Relaxed structures: Ga2PAs

Films of Ga2PAs with (11-20) faces were cut to different thicknesses. Each has the bulk's composition, and bare surfaces. The in-plane lattice was held at the bulk's, and all atoms relaxed.

Ga2PAs (P3m1), relaxed in LDA (GPAW):
{"group": "P3m1", "cell": {"a": 3.898, "c": 6.43}, "sites": [["As", "1c", "2/3", "1/3", 0.3741], ["Ga", "1a", 0, 0, 0.508], ["Ga", "1c", "2/3", "1/3", 0.9943], ["P", "1a", 0, 0, 0.8756]]}

The (11-20) surface of Ga2PAs (P3m1), 7.8 Å film, relaxed in LDA (GPAW):
16
Lattice="6.4296 0 0 0 6.7515 0 0 0 18.8634" pbc="T T F"
As 4.035 1.252 6.205
P 0.826 5.549 6.409
Ga 6.246 0.789 6.994
Ga 3.018 5.983 6.962
Ga 3.251 2.178 8.327
Ga 0.13 4.526 8.408
P 0.876 2.26 8.467
As 4.095 4.469 8.489
As 4.095 1.093 10.374
P 0.876 5.636 10.397
Ga 0.13 1.15 10.455
Ga 3.251 5.554 10.537
Ga 3.018 2.607 11.901
Ga 6.246 4.165 11.869
P 0.826 2.173 12.455
As 4.035 4.627 12.658
